Computed properties of Rh2CoGe (I4/mmm)

This crystal was modelled from Rh2CoSn (I4/mmm) by replacing Sn by Ge.

How was it computed?
We optimised the atoms and lattice with plane-wave PBEsol in VASP, keeping the symmetry. We then ran the hybrid HSE06 (our DFT code) on the result.

Computing times, on virtual CPUs of a shared AMD EPYC server
Method | k-points | One run
PBEsol (VASP) | 14×14×14 | not given
MVS (VASP) | 14×14×14 | not given
HSE06 (our DFT code) | 11×11×11 | 38 s on 12 CPUs
PBEsol+DMFT (w2dynamics) | 16×16×16 | not given
One run is the wall time to compute the 4-atom cell from scratch, at fixed geometry with those k-points, plus any analysis of its bands, orbitals and charges, which differs between methods. DMFT's k-points and times are for primitive cells, which can have fewer atoms, and one run covers its bands and all the iterations of its loop.

A machine-learned potential finds that this structure, once disturbed, distorts and gains at least 23 meV per atom. The anisotropy is the energy with the spins across an axis, as a mean over such directions, less that with them along it. Here that axis is the crystal's main axis of symmetry. It is the spin-orbit part alone, with no dipolar or shape energy, for a perfectly ordered crystal at 0 K, from the magnetic force theorem on a finer k-mesh than the one listed (in the first method, 23×23×23). In tests on 17 metals, PBEsol gave the measured sign for 16, but came within a factor of two for only 10. HSE06 tends to make a metal's bands too wide and its moments too large, so a GGA is often nearer to measurement. Bulk Rh2CoGe was computed with parallel spins. At its relaxed geometry under PBEsol, the lower of two antiparallel starts ends about 80 meV per magnetic atom higher, and no other order was tried.

Where are the atoms?
The crystal is tetragonal (I4/mmm). Its primitive cell in fractional coordinates:
a, b, c = 4.373, 4.373, 4.373 Å; α, β, γ = 127.28°, 127.28°, 77.79°
Co 0 0 0
Rh 0.75 0.25 0.5
Rh 0.25 0.75 0.5
Ge 0.5 0.5 0

What does the calculation predict?
Property | PBEsol | HSE06
Formation energy (eV/atom) | −0.265 | n/a
Spin moment per atom (μB) | 0.53 | 0.59
Volume per atom (Å³) | 12.83 | n/a
Magnetocrystalline anisotropy (positive for an easy axis), in meV/atom | −0.164 | n/a

It has no band gap in PBEsol, and the states at the Fermi level are mainly Co d and Rh d. It has none in HSE06 either. r2SCAN in our DFT code has no result, as it relaxes the parent to another structure. r2SCAN in the program GPAW has no result, as it relaxes the parent to another structure. Dynamical mean-field theory (PBEsol+DMFT in w2dynamics; U = 7.3 eV and J = 0.88 eV on Co d; U = 4.5 eV and J = 0.67 eV on Rh d) describes the paramagnet at 600 K. Such results depend on U and J. The paramagnet is a metal whose quasiparticles are damped, so its mass enhancement is rough. It has a mass enhancement of 2.9 and unscreened d moments of up to 1.4 μB.

What is known of its stability?
At 0 K, PBEsol finds no imaginary vibration at the zone centre, though the machine-learned potential PET-OMat-S finds it unstable, with imaginary vibration in a supercell of 32 atoms (down to 86i cm⁻¹).